Relaxed structures: ScRuB

One point defect at a time was put into ScRuB: B vacancy (9-fold site); Sc vacancy; Ru vacancy. The perfect cell has 27 atoms. Its lattice was held, and the atoms relaxed.

ScRuB (P31m), relaxed in PBEsol (VASP):
{"group": "P31m", "cell": {"a": 6.409, "c": 3.175}, "sites": [["B", "1a", 0, 0, 0.4998], ["B", "2b", "1/3", "2/3", 0.9999], ["Ru", "3c", 0, 0.7482, 0.0001], ["Sc", "3c", 0, 0.3979, 0.5]]}

A neutral B vacancy (9-fold site) in ScRuB (P31m), 27-atom cell, relaxed in PBEsol (VASP):
{"group": "R3", "cell": {"a": 11.101, "c": 9.526}, "sites": [["B", "3a", 0, 0, 0.6689], ["B", "3a", 0, 0, 0.9987], ["B", "9b", 0, 0.3346, 0.5], ["B", "9b", 0.0026, 0.6683, 0.3334], ["Ru", "9b", 0.0771, 0.4982, 0.9993], ["Ru", "9b", 0.082, 0.2477, 0.0009], ["Ru", "9b", 0.0841, 0.2476, 0.6661], ["Sc", "9b", 0.198, 0.7346, 0.8332], ["Sc", "9b", 0.1991, 0.7348, 0.1657], ["Sc", "9b", 0.1994, 0.7348, 0.5011]]}

A neutral Sc vacancy in ScRuB (P31m), 27-atom cell, relaxed in PBEsol (VASP):
26
Lattice="6.4094 0 3.1753 -3.2047 5.5507 3.1753 -3.2047 -5.5507 3.1753" pbc="T T T"
Sc -1.258 -2.199 1.574
B -0.027 0.047 1.596
Sc 2.534 -0.01 1.574
Ru -1.644 0.056 3.146
Ru 0.773 1.452 3.146
B -3.009 1.884 3.058
B -0.128 3.548 3.058
Ru -2.446 -4.098 3.229
B -0.02 -3.717 3.203
B -3.155 -1.872 3.203
B 3.229 -1.841 3.203
Ru 0.801 -1.388 3.167
Ru 4.772 0.069 3.229
B 3.199 1.796 3.203
Ru -2.36 4.088 3.157
Sc 1.931 -3.344 4.789
Sc -1.25 -2.194 4.775
Sc -3.867 0.047 4.756
B 0.012 -0.021 4.759
Sc 2.525 -0.014 4.775
Sc -1.269 2.198 4.794
Sc 1.893 3.372 4.756
Ru -1.603 0.016 6.345
Ru 0.788 1.396 6.345
Ru 0.842 -1.458 6.394
B 0.014 -0.023 7.963

A neutral Ru vacancy in ScRuB (P31m), 27-atom cell, relaxed in PBEsol (VASP):
26
Lattice="6.4094 0 3.1753 -3.2047 5.5507 3.1753 -3.2047 -5.5507 3.1753" pbc="T T T"
Sc -1.236 -2.258 1.543
Sc 2.574 -0.059 1.543
Sc -1.337 2.316 1.549
B -0.04 0.07 1.613
Ru 0.802 -1.388 3.103
Ru -1.642 0.002 3.133
Ru 0.819 1.423 3.133
Ru -2.414 -4.105 3.227
B -2.906 -1.884 3.229
Ru 4.762 0.038 3.227
B 3.084 1.575 3.229
Ru -2.428 4.205 3.216
B -0.057 0.099 4.604
Sc -1.298 2.248 4.743
Sc 1.879 -3.255 4.803
Sc -1.127 -2.205 4.836
Sc 2.473 -0.127 4.836
Sc -3.9 -0.032 4.754
Sc 1.978 3.361 4.754
B -3.166 -1.903 6.313
Ru -1.549 0.032 6.346
Ru 0.747 1.357 6.346
B -3.213 1.814 6.35
B 3.231 1.79 6.313
B 0.035 3.69 6.35
B -0.083 0.143 8.042
